Relaxed structures: BaZrO3

Hydrostatic pressure was applied to BaZrO3. The atoms and the lattice relaxed at each pressure.

BaZrO3 (Pm-3m), at 3 GPa, relaxed in PBE (VASP):
{"group": "Pm-3m", "cell": {"a": 4.209}, "sites": [["Ba", "1a", 0, 0, 0], ["O", "3c", 0, 0.5, 0.5], ["Zr", "1b", 0.5, 0.5, 0.5]]}

BaZrO3 (Pm-3m), at 6 GPa, relaxed in PBE (VASP):
{"group": "Pm-3m", "cell": {"a": 4.184}, "sites": [["Ba", "1a", 0, 0, 0], ["O", "3c", 0, 0.5, 0.5], ["Zr", "1b", 0.5, 0.5, 0.5]]}

BaZrO3 (Pm-3m), at 9 GPa, relaxed in PBE (VASP):
{"group": "Pm-3m", "cell": {"a": 4.161}, "sites": [["Ba", "1a", 0, 0, 0], ["O", "3c", 0, 0.5, 0.5], ["Zr", "1b", 0.5, 0.5, 0.5]]}
